Cubic TiRhNiAl from first principles

The starting structure is a calculated one from the Open Quantum Materials Database.

We optimised the atoms and lattice with plane-wave r2SCAN in our DFT code, keeping the symmetry. For comparison we relaxed it with PBEsol (our DFT code).

Computing times, on virtual CPUs of a shared AMD EPYC server
Method | k-points | One run
r2SCAN (our DFT code) | 11×11×11 | 30 s on 1 CPU
r2SCAN (VASP) | 11×11×11 | not given
PBEsol (our DFT code) | 11×11×11 | 24 s on 1 CPU
r2SCAN+rVV10 (our DFT code) | 11×11×11 | 19 s on 1 CPU
HSE06 (our DFT code) | 9×9×9 | 28 s on 4 CPUs
HSE12s (our DFT code) | 9×9×9 | 43 s on 4 CPUs
RPA@r2SCAN (VASP) | n/a | not given
One run is the wall time to compute the 4-atom cell from scratch, at fixed geometry with those k-points, plus any analysis of its bands, orbitals and charges, which differs between methods. The RPA's time for a cell covers about twenty starts of its program, on the primitive cell and several k-meshes, which count as one run.

The properties listed below are for a state with no moment on Ni. The plasma energy is the unscreened one, from the bands' slopes on the Fermi surface, which was sampled on a fine grid of its own, and not on the k-mesh. It is not the plasmon's energy, which is shifted by transitions between bands. Among metals that have been measured, Drude fits to optical data mostly come within 10% of such values for simple and noble metals. They are up to about 40% lower for transition metals and their compounds, and lower still for strongly correlated ones. The product ρλ of resistivity and mean free path follows from the Fermi surface alone, which was sampled on a fine grid of its own, and not on the k-mesh. It assumes one mean free path λ for all electrons, and gives neither ρ nor λ by itself. The smaller it is, the less resistivity a thin film's or wire's surfaces add. As a guide to real films it is rough: among metals that have been measured, fits to resistivity against thickness match it for some, and are larger for most, at times tenfold.

The crystal is cubic (F-43m). Its primitive cell in JSON:
{"lattice_angstrom": [[0.0, 2.9907, 2.9907], [2.9907, 0.0, 2.9907], [2.9907, 2.9907, 0.0]], "species": ["Al", "Ti", "Ni", "Rh"], "fractional": [[0.5, 0.5, 0.5], [0.0, 0.0, 0.0], [0.75, 0.75, 0.75], [0.25, 0.25, 0.25]]}

Property | Method and value
Formation energy (eV/atom) | r2SCAN gives −0.815, PBEsol gives −0.776
Volume per atom (Å³) | r2SCAN gives 13.38, PBEsol gives 13.22
Drude plasma energy (mean over directions), in eV | r2SCAN gives 3.94, PBEsol gives 3.82
Resistivity times mean free path, ρλ (mean over directions), in 10⁻¹⁶ Ω m² | r2SCAN gives 10.1, PBEsol gives 10.0

It has no band gap in r2SCAN, and the states at the Fermi level are mainly Ti d and Ni d. It has none in HSE06 or HSE12s either.

At 0 K, PBEsol finds an imaginary vibration in a supercell of 500 atoms, which may only come from too few k-points, though BEEF-vdW in the program VASP finds no imaginary vibration at the zone centre. The RPA's numerical error is about 5 meV per atom in a crystal with a clear gap and 15 in one without, or at times three times that, so it doesn't resolve smaller differences. Its formation energies count from magnetic elements whose own energies can be 0.1 to 0.2 eV per atom off. In RPA@r2SCAN (VASP), at the r2SCAN geometry, this crystal's formation energy from the elements is −0.761 eV/atom.